Computed properties of Co2ZnSn (P4/mmm)

The starting structure is that of CoGa (Pm-3m), with Ga replaced by equal parts of Zn and Sn in one ordered arrangement.

PBEsol: plane-wave DFT (Quantum ESPRESSO), gave the structure
MACE-MPA-0: machine-learned potential, relaxed for itself
PBE: plane-wave DFT (VASP), at the PBEsol geometry
PW91: all-electron DFT (FLEUR), at the PBEsol geometry

Computing times, on virtual CPUs of a shared server
Method | k-points | One run
PBEsol (Quantum ESPRESSO) | 12×12×6 | 2.4 min on 8 CPUs
PBE (VASP) | 12×12×6 | not given
PW91 (FLEUR) | 12×12×6 | not given
MACE-MPA-0 | n/a | under 1 s on 1 CPU
One run is the wall time to compute the 4-atom cell from scratch, at fixed geometry with those k-points, plus any analysis of its bands, orbitals and charges, which differs between methods.

The density of states is a broadened average over interpolated bands, and can be 20% or more from the value at the Fermi level itself. The spins were started parallel, and another order may lie lower.

data_Co2ZnSn
_symmetry_space_group_name_H-M 'P4/mmm'
_symmetry_Int_Tables_number 123
_cell_length_a 3.023
_cell_length_b 3.023
_cell_length_c 5.668
_cell_angle_alpha 90
_cell_angle_beta 90
_cell_angle_gamma 90
loop_
_atom_site_label
_atom_site_fract_x
_atom_site_fract_y
_atom_site_fract_z
Co1 0 0 0.2611
Zn1 0.5 0.5 0.5
Sn1 0.5 0.5 0

Formation energy (eV/atom): PBEsol gives 0.042, MACE-MPA-0 gives 0.044
Spin moment per atom (μB): PBEsol gives 0.08, PBE gives 0.11, PW91 gives 0.11
Volume per atom (Å³): PBEsol gives 12.95, MACE-MPA-0 gives 13.48
Bulk modulus (GPa): MACE-MPA-0 gives 149
Density of states at E_F (states/eV per atom): PBEsol gives 0.66, PBE gives 0.59, PW91 gives 0.59
Highest phonon at Γ (cm⁻¹): MACE-MPA-0 gives 191

It has no band gap in PBEsol, and the states at the Fermi level are mainly Co d. In VASP, PBEsol gives a formation energy of 0.000 eV/atom.

At 0 K, PBEsol in the program VASP finds no imaginary vibration at the zone centre. In PBEsol it is unstable against its elements.